Monoclinic Na2ZnGeS3Te from first principles

Na2ZnGeS3Te was derived from Ag2ZnSnS3Te (Cm) by replacing Sn by Ge, then replacing Ag by Na.

r2SCAN: meta-GGA DFT (our DFT code), gave the structure
HSE06: hybrid DFT (our DFT code), relaxed for itself
PBEsol: plane-wave DFT (our DFT code), relaxed for itself

Computing times, on virtual CPUs of a shared AMD EPYC server
Method | k-points | One run
r2SCAN (our DFT code) | 8×8×6 | 3.1 min on 1 CPU
PBEsol (our DFT code) | 8×8×6 | 1.9 min on 1 CPU
r2SCAN+SOC (our DFT code) | 8×8×6 | 2.7 min on 2 CPUs
DD-r2SCANH (our DFT code) | 4×4×4 | 77 s on 2 CPUs
HSE06 (our DFT code) | 8×8×6 | 1.7 min on 8 CPUs
One run is the wall time to compute the 8-atom cell from scratch, at fixed geometry with those k-points, plus any analysis of its bands, orbitals and charges, which differs between methods. One run of DD-r2SCANH (our DFT code) leaves out the run for its permittivity.

The cell's proportions changed by 32% as it relaxed. Spin-orbit coupling is left out of the properties listed below, though the crystal holds Te. The formation energy's elemental references include the S8 molecule.

The crystal is monoclinic (Cm). Its primitive cell in POSCAR format:
Na2ZnGeS3Te
1.0
3.8443 -3.8058 0.4854
3.8443 3.8058 0.4854
-3.1132 0 6.1839
S Zn Na Ge Te
3 1 2 1 1
Direct
0.2097 0.2097 0.3183
0.3348 0.8575 0.7287
0.8575 0.3348 0.7287
0.5191 0.5191 0.527
0.7097 0.1609 0.0324
0.1609 0.7097 0.0324
0.0488 0.0488 0.5297
0.7177 0.7177 0.2717

Property | Method and value
Band gap (eV) | r2SCAN gives 1.16, HSE06 gives 1.76, PBEsol gives 0.65
Formation energy (eV/atom) | r2SCAN gives −0.826, HSE06 gives −0.781, PBEsol gives −0.674
Volume per atom (Å³) | r2SCAN gives 24.06, HSE06 gives 24.36, PBEsol gives 23.61
Harmonic-mean electron mass (m_e) | r2SCAN gives 0.270, HSE06 gives 0.254

In r2SCAN the gap is indirect; the valence edge is mainly Te p and S p. The hybrid DD-r2SCANH in our DFT code disagrees on the band gap, giving 2.31 eV. Local-orbital PBEsol in the program CP2K has no result, as it failed a test of convergence.

At 0 K, r2SCAN finds no imaginary vibration at the zone centre.